Relaxed structures: HfZrTi2O8

In HfZrTi2O8, every Zr atom was replaced by Ge or Sn. Each began in the structure of HfZrTi2O8, and the atoms and the lattice relaxed within its symmetry.

HfZrTi2O8 (P2), relaxed in r2SCAN (VASP):
{"group": "P2", "cell": {"a": 5.486, "b": 5.502, "c": 5.752, "beta": 117.99}, "sites": [["Hf", "1b", 0, 0.257, 0.5], ["O", "2e", 0.2131, 0.2586, 0.911], ["O", "2e", 0.2146, 0.9936, 0.4165], ["O", "2e", 0.3031, 0.5096, 0.5945], ["O", "2e", 0.3062, 0.7388, 0.0982], ["Ti", "1c", 0.5, 0.5022, 0], ["Ti", "1d", 0.5, 0.7467, 0.5], ["Zr", "1a", 0, 0.9931, 0]]}

HfGeTi2O8 (P2), relaxed in PBEsol (VASP):
{"group": "P2", "cell": {"a": 5.357, "b": 5.362, "c": 5.603, "beta": 118.49}, "sites": [["Ge", "1a", 0, 0.0034, 0], ["Hf", "1d", 0.5, 0.75, 0.5], ["O", "2e", 0.1873, 0.0089, 0.3883], ["O", "2e", 0.2073, 0.2472, 0.9183], ["O", "2e", 0.2846, 0.7541, 0.0737], ["O", "2e", 0.2945, 0.4911, 0.602], ["Ti", "1b", 0, 0.2499, 0.5], ["Ti", "1c", 0.5, 0.4943, 0]]}

HfGeTi2O8 (P2), relaxed in PBE (CP2K):
{"group": "P2", "cell": {"a": 5.409, "b": 5.413, "c": 5.665, "beta": 118.47}, "sites": [["Ge", "1a", 0, 0.0032, 0], ["Hf", "1d", 0.5, 0.7493, 0.5], ["O", "2e", 0.1891, 0.0084, 0.3898], ["O", "2e", 0.2067, 0.248, 0.9152], ["O", "2e", 0.2874, 0.7528, 0.0778], ["O", "2e", 0.2952, 0.4921, 0.602], ["Ti", "1b", 0, 0.2503, 0.5], ["Ti", "1c", 0.5, 0.4946, 0]]}

HfSnTi2O8 (P2), relaxed in PBEsol (VASP):
{"group": "P2", "cell": {"a": 5.449, "b": 5.46, "c": 5.756, "beta": 117.81}, "sites": [["Hf", "1b", 0, 0.2568, 0.5], ["O", "2e", 0.2104, 0.9921, 0.4079], ["O", "2e", 0.2123, 0.2582, 0.9108], ["O", "2e", 0.307, 0.5089, 0.6008], ["O", "2e", 0.3077, 0.7412, 0.0999], ["Sn", "1a", 0, 0.9946, 0], ["Ti", "1c", 0.5, 0.5029, 0], ["Ti", "1d", 0.5, 0.745, 0.5]]}

HfSnTi2O8 (P2), relaxed in r2SCAN (VASP):
{"group": "P2", "cell": {"a": 5.464, "b": 5.474, "c": 5.742, "beta": 117.95}, "sites": [["Hf", "1b", 0, 0.2566, 0.5], ["O", "2e", 0.2103, 0.9927, 0.408], ["O", "2e", 0.2124, 0.2567, 0.9126], ["O", "2e", 0.3052, 0.7418, 0.0974], ["O", "2e", 0.3058, 0.5088, 0.5996], ["Sn", "1a", 0, 0.9946, 0], ["Ti", "1c", 0.5, 0.5027, 0], ["Ti", "1d", 0.5, 0.746, 0.5]]}

HfGeTi2O8 (P2), held on the lattice of HfZrTi2O8, relaxed in PBEsol (VASP):
{"group": "P2", "cell": {"a": 5.468, "b": 5.481, "c": 5.745, "beta": 118.01}, "sites": [["Ge", "1a", 0, 0.9959, 0], ["Hf", "1b", 0, 0.2524, 0.5], ["O", "2e", 0.199, 0.9925, 0.3836], ["O", "2e", 0.2071, 0.245, 0.917], ["O", "2e", 0.2932, 0.7503, 0.0891], ["O", "2e", 0.3093, 0.5099, 0.6069], ["Ti", "1c", 0.5, 0.5052, 0], ["Ti", "1d", 0.5, 0.7512, 0.5]]}

HfGeTi2O8 (P2), held on the lattice of HfZrTi2O8, relaxed in PBE (CP2K):
{"group": "P2", "cell": {"a": 5.505, "b": 5.519, "c": 5.819, "beta": 117.95}, "sites": [["Ge", "1a", 0, 0.9967, 0], ["Hf", "1b", 0, 0.2525, 0.5], ["O", "2e", 0.1992, 0.9925, 0.3853], ["O", "2e", 0.2056, 0.2468, 0.9124], ["O", "2e", 0.2959, 0.7496, 0.0921], ["O", "2e", 0.3089, 0.5086, 0.6071], ["Ti", "1c", 0.5, 0.5056, 0], ["Ti", "1d", 0.5, 0.7501, 0.5]]}
